Computed properties of CaLu2Au3 (P4/mmm)

CaLu2Au3 was built from CaY2Au3 (P4/mmm) by replacing Y by Lu.

How was it computed?
Structure relaxed by r2SCAN in our DFT code. Relaxed separately: PBEsol (our DFT code).

Computing times, on virtual CPUs of a shared AMD EPYC server
Method | k-points | One run
r2SCAN (our DFT code) | 10×10×4 | 65 s on 1 CPU
PBEsol (our DFT code) | 10×10×4 | 32 s on 1 CPU
rSCAN (VASP) | 10×10×4 | not given
SCAN+rVV10 (VASP) | 10×10×4 | not given
HSE06 (our DFT code) | 8×8×3 | 45 s on 4 CPUs
HISS (our DFT code) | 8×8×3 | 68 s on 4 CPUs
One run is the wall time to compute the 6-atom cell from scratch, at fixed geometry with those k-points, plus any analysis of its bands, orbitals and charges, which differs between methods.

The plasma energy is the unscreened one, from the bands' slopes on the Fermi surface, which was sampled on a fine grid of its own, and not on the k-mesh. It is not the plasmon's energy, which is shifted by transitions between bands. Among metals that have been measured, Drude fits to optical data mostly come within 10% of such values for simple and noble metals. They are up to about 40% lower for transition metals and their compounds, and lower still for strongly correlated ones. The mean over directions is a root mean square. Spin-orbit coupling can matter with Au: in tests on metals with 5d elements, it lowered the plasma energy by 5% typically and 17% at most. The resistivity is only the part that phonons cause in a perfect, ordered crystal, by the Boltzmann equation with harmonic phonons and no thermal expansion. In tests, half of 74 compounds measured 1.1 to 2 times r2SCAN's value, or 1.2 to 2.1 times PBEsol's, in part from their defects. A quarter measured more, carbides often several times as much, and a few about a third less than was computed. Spin-orbit coupling is left out, and can matter with Au: in tests with Ta, W, Re, Ir and Pt, leaving it out put the resistivity 4 to 36% low. The mean over directions is the inverse of the mean conductivity, and is near a polycrystal's value.

Where are the atoms?
The crystal is tetragonal (P4/mmm). Its primitive cell in extended XYZ format, in Å:
6
Lattice="3.5422 0 0 0 3.5422 0 0 0 10.6314" pbc="T T T"
Ca 0 0 0
Lu 0 0 3.575
Lu 0 0 7.057
Au 1.771 1.771 5.316
Au 1.771 1.771 2.008
Au 1.771 1.771 8.624

What does the calculation predict?
Property | r2SCAN | PBEsol
Formation energy (eV/atom) | −0.898 | −0.831
Volume per atom (Å³) | 22.23 | 21.71
Resistivity from phonons at 300 K (mean over directions), in μΩ cm | 16.6 | 17.0
Drude plasma energy (mean over directions), in eV | 5.49 | 5.37

It has no band gap in r2SCAN. It has none in HSE06 or HISS either.

What is known of its stability?
At 0 K, r2SCAN finds no imaginary vibration in a supercell of 192 atoms.